Relaxed structures: TiV4Cr

Films of TiV4Cr with (010) faces were cut to different thicknesses. Each has the bulk's composition, and bare surfaces. Indices refer to the conventional cell of the ordered crystal (C2/m). On the tetragonal axes of the simpler crystal in which Ti and Cr aren't told apart, (010) is of the type {110}. The in-plane lattice was held at the bulk's, and all atoms relaxed.

TiV4Cr (C2/m), relaxed in r2SCAN+rVV10:
{"group": "C2/m", "cell": {"a": 4.244, "b": 4.118, "c": 9.217, "beta": 91.89}, "sites": [["Cr", "2d", 0, 0.5, 0.5], ["Ti", "2a", 0, 0, 0], ["V", "4i", 0.0156, 0, 0.3457], ["V", "4i", 0.0162, 0.5, 0.187]]}

The (010) surface of TiV4Cr (C2/m), 4.1 Å film, relaxed in r2SCAN:
12
Lattice="9.2449 -0.0865 0 -0.1103 4.2506 0 0 0 15.0721" pbc="T T F"
Ti -0.055 2.125 6.5
V 3.163 2.109 6.583
V 5.971 2.055 6.583
V 1.726 -0.001 6.741
Cr 4.622 -0.043 6.688
V 7.408 4.165 6.741
V 7.464 2.04 8.331
V 1.671 2.124 8.331
Cr 4.567 2.082 8.384
V 3.218 -0.016 8.489
V 5.916 4.18 8.489
Ti 0 0 8.572

The (010) surface of TiV4Cr (C2/m), 4.1 Å film, relaxed in PBEsol:
12
Lattice="9.1152 0.0012 0 -0.069 4.1819 0 0 0 15.0721" pbc="T T F"
Ti -0.035 2.091 6.494
V 3.119 2.093 6.585
V 5.927 2.09 6.585
V 1.684 0.004 6.7
Cr 4.558 0.001 6.674
V 7.362 4.179 6.7
V 1.65 2.095 8.373
Cr 4.523 2.092 8.398
V 7.396 2.088 8.373
V 3.153 0.002 8.487
V 5.893 4.181 8.487
Ti 0 0 8.578

The (010) surface of TiV4Cr (C2/m), 4.1 Å film, relaxed in r2SCAN+rVV10:
12
Lattice="9.2183 -0.0824 0 -0.1082 4.2412 0 0 0 15.0721" pbc="T T F"
Ti -0.054 2.121 6.499
V 3.153 2.104 6.581
V 5.957 2.055 6.581
V 1.72 -0.001 6.734
Cr 4.609 -0.041 6.684
V 7.391 4.16 6.734
V 7.445 2.039 8.338
V 1.666 2.12 8.338
Cr 4.555 2.079 8.388
V 3.207 -0.017 8.491
V 5.903 4.176 8.491
Ti 0 0 8.573

The (010) surface of TiV4Cr (C2/m), 6.2 Å film, relaxed in r2SCAN:
18
Lattice="9.2449 -0.0865 0 -0.1103 4.2506 0 0 0 17.1442" pbc="T T F"
Ti -0.055 2.125 6.515
V 1.827 0.05 6.591
V 3.168 2.108 6.591
V 5.967 2.056 6.591
V 7.308 4.115 6.591
Cr 4.622 -0.043 6.658
Ti 0 0 8.572
V 3.164 -0.008 8.572
V 7.556 2.031 8.572
V 1.578 2.133 8.572
Cr 4.567 2.082 8.572
V 5.971 4.172 8.572
Cr 4.622 -0.043 10.486
V 1.827 0.05 10.553
Ti -0.055 2.125 10.629
V 3.168 2.108 10.553
V 5.967 2.056 10.553
V 7.308 4.115 10.553

The (010) surface of TiV4Cr (C2/m), 6.2 Å film, relaxed in PBEsol:
18
Lattice="9.1152 0.0012 0 -0.069 4.1819 0 0 0 17.1442" pbc="T T F"
Ti -0.035 2.091 6.491
V 1.782 0.025 6.578
V 3.12 2.096 6.579
V 5.926 2.088 6.579
V 7.264 4.158 6.578
Cr 4.558 0.001 6.662
Ti 0 0 8.572
V 3.098 0.008 8.572
V 1.566 2.102 8.572
Cr 4.523 2.092 8.572
V 7.48 2.081 8.572
V 5.948 4.175 8.572
Cr 4.558 0.001 10.482
V 1.782 0.025 10.566
V 3.12 2.096 10.565
V 5.926 2.088 10.565
V 7.264 4.158 10.566
Ti -0.035 2.091 10.653

The (010) surface of TiV4Cr (C2/m), 6.2 Å film, relaxed in r2SCAN+rVV10:
18
Lattice="9.2183 -0.0824 0 -0.1082 4.2412 0 0 0 17.1442" pbc="T T F"
Ti -0.054 2.121 6.511
V 1.817 0.048 6.588
V 3.157 2.108 6.59
V 5.953 2.051 6.59
V 7.294 4.11 6.588
Cr 4.609 -0.041 6.66
Ti 0 0 8.572
V 3.153 -0.006 8.572
V 7.536 2.029 8.572
V 1.574 2.13 8.572
Cr 4.555 2.079 8.572
V 5.957 4.165 8.572
Cr 4.609 -0.041 10.484
V 1.817 0.048 10.556
Ti -0.054 2.121 10.633
V 3.157 2.108 10.554
V 5.953 2.051 10.554
V 7.294 4.11 10.556

The (010) surface of TiV4Cr (C2/m), 8.3 Å film, relaxed in r2SCAN:
24
Lattice="9.2449 -0.0865 0 -0.1103 4.2506 0 0 0 19.2163" pbc="T T F"
Ti -0.055 2.125 6.49
V 5.943 2.02 6.621
V 3.192 2.144 6.621
V 1.832 0.047 6.665
Cr 4.622 -0.043 6.738
V 7.303 4.117 6.665
Ti 0 0 8.521
V 7.542 2.013 8.46
V 1.593 2.151 8.46
V 3.16 0.014 8.609
Cr 4.567 2.082 8.561
V 5.975 4.15 8.609
V 6.03 2.024 10.607
V 3.105 2.14 10.607
Cr 4.622 -0.043 10.655
Ti -0.055 2.125 10.695
V 1.648 0.026 10.756
V 7.487 4.138 10.756
Cr 4.567 2.082 12.478
V 3.247 0.019 12.595
V 7.358 1.992 12.551
V 1.777 2.172 12.551
V 5.887 4.145 12.595
Ti 0 0 12.726

The (010) surface of TiV4Cr (C2/m), 8.3 Å film, relaxed in PBEsol:
24
Lattice="9.1152 0.0012 0 -0.069 4.1819 0 0 0 19.2163" pbc="T T F"
Ti -0.035 2.091 6.486
V 1.786 0.029 6.644
V 3.145 2.111 6.614
V 5.901 2.073 6.614
V 7.26 4.154 6.644
Cr 4.558 0.001 6.712
Ti 0 0 8.522
V 1.59 2.107 8.48
V 7.456 2.076 8.48
V 3.106 0.019 8.607
Cr 4.523 2.092 8.566
V 5.94 4.165 8.607
Cr 4.558 0.001 10.65
V 3.071 2.11 10.609
V 5.975 2.074 10.609
V 1.624 0.016 10.736
Ti -0.035 2.091 10.695
V 7.422 4.167 10.736
Cr 4.523 2.092 12.504
V 3.179 0.02 12.602
V 1.752 2.12 12.573
V 7.294 2.063 12.573
V 5.867 4.164 12.602
Ti 0 0 12.73

The (010) surface of TiV4Cr (C2/m), 8.3 Å film, relaxed in r2SCAN+rVV10:
24
Lattice="9.2183 -0.0824 0 -0.1082 4.2412 0 0 0 19.2163" pbc="T T F"
Ti -0.054 2.121 6.489
V 5.929 2.019 6.623
V 3.181 2.139 6.623
V 1.822 0.047 6.662
Cr 4.609 -0.041 6.737
V 7.289 4.112 6.662
Ti 0 0 8.524
V 7.52 2.014 8.465
V 1.59 2.145 8.465
V 3.151 0.014 8.611
Cr 4.555 2.079 8.566
V 5.959 4.145 8.611
V 6.013 2.024 10.605
V 3.097 2.135 10.605
Cr 4.609 -0.041 10.651
Ti -0.054 2.121 10.693
V 1.644 0.024 10.751
V 7.466 4.135 10.751
Cr 4.555 2.079 12.479
V 3.235 0.019 12.594
V 7.343 1.992 12.555
V 1.767 2.167 12.555
V 5.875 4.14 12.594
Ti 0 0 12.727

The (010) surface of TiV4Cr (C2/m), 10.4 Å film, relaxed in r2SCAN:
30
Lattice="9.2449 -0.0865 0 -0.1103 4.2506 0 0 0 21.2884" pbc="T T F"
Ti -0.055 2.125 6.472
V 1.864 0.067 6.64
V 5.938 2.017 6.615
V 3.196 2.147 6.615
V 7.271 4.097 6.64
Cr 4.622 -0.043 6.731
Ti 0 0 8.492
V 7.536 2.022 8.463
V 1.599 2.142 8.463
V 3.174 0.022 8.633
Cr 4.567 2.082 8.596
V 5.961 4.142 8.633
Cr 4.622 -0.043 10.644
V 1.685 0.108 10.644
V 6.021 2.006 10.644
Ti -0.055 2.125 10.644
V 3.114 2.159 10.644
V 7.449 4.056 10.644
V 3.174 0.022 12.655
Cr 4.567 2.082 12.692
V 5.961 4.142 12.655
Ti 0 0 12.796
V 7.536 2.022 12.826
V 1.599 2.142 12.826
Cr 4.622 -0.043 14.558
V 1.864 0.067 14.648
V 7.271 4.097 14.648
V 5.938 2.017 14.674
V 3.196 2.147 14.674
Ti -0.055 2.125 14.817

The (010) surface of TiV4Cr (C2/m), 10.4 Å film, relaxed in PBEsol:
30
Lattice="9.1152 0.0012 0 -0.069 4.1819 0 0 0 21.2884" pbc="T T F"
Ti -0.035 2.091 6.465
V 1.813 0.036 6.614
V 3.143 2.114 6.617
V 5.903 2.069 6.617
V 7.233 4.147 6.614
Cr 4.558 0.001 6.702
Ti 0 0 8.493
V 1.588 2.108 8.489
V 7.458 2.075 8.489
V 3.116 0.024 8.621
Cr 4.523 2.092 8.593
V 5.93 4.159 8.621
V 1.666 0.044 10.644
Cr 4.558 0.001 10.644
Ti -0.035 2.091 10.644
V 3.074 2.119 10.644
V 5.972 2.064 10.644
V 7.38 4.139 10.644
V 3.116 0.024 12.667
Cr 4.523 2.092 12.696
V 5.93 4.159 12.667
Ti 0 0 12.796
V 1.588 2.108 12.799
V 7.458 2.075 12.799
Cr 4.558 0.001 14.587
V 1.813 0.036 14.675
V 3.143 2.114 14.671
V 5.903 2.069 14.671
V 7.233 4.147 14.675
Ti -0.035 2.091 14.823

The (010) surface of TiV4Cr (C2/m), 10.4 Å film, relaxed in r2SCAN+rVV10:
30
Lattice="9.2183 -0.0824 0 -0.1082 4.2412 0 0 0 21.2884" pbc="T T F"
Ti -0.054 2.121 6.474
V 1.853 0.064 6.64
V 5.926 2.015 6.621
V 3.185 2.143 6.621
V 7.257 4.095 6.64
Cr 4.609 -0.041 6.733
Ti 0 0 8.495
V 7.516 2.021 8.472
V 1.594 2.138 8.472
V 3.163 0.021 8.636
Cr 4.555 2.079 8.602
V 5.947 4.138 8.636
Cr 4.609 -0.041 10.644
V 1.679 0.097 10.644
V 6.005 2.007 10.644
Ti -0.054 2.121 10.644
V 3.105 2.152 10.644
V 7.432 4.062 10.644
V 3.163 0.021 12.652
Cr 4.555 2.079 12.687
V 5.947 4.138 12.652
Ti 0 0 12.793
V 7.516 2.021 12.816
V 1.594 2.138 12.816
Cr 4.609 -0.041 14.555
V 1.853 0.064 14.649
V 7.257 4.095 14.649
V 5.926 2.015 14.667
V 3.185 2.143 14.667
Ti -0.054 2.121 14.815
